Relaxed structures: SrSnN2

In SrSnN2, every Sn atom was replaced by Si, Ge or Ru. Each began in the structure of SrSnN2, and the atoms and the lattice relaxed within its symmetry.

SrRuN2 (P4/nmm), held on the lattice of SrSnN2, relaxed in PBE (VASP):
{"group": "P4/nmm", "origin": 2, "cell": {"a": 4.017, "c": 8.49}, "sites": [["N", "2b", 0.25, 0.75, 0.5], ["N", "2c", 0.25, 0.25, 0.8128], ["Ru", "2c", 0.25, 0.25, 0.5884], ["Sr", "2c", 0.25, 0.25, 0.1759]]}
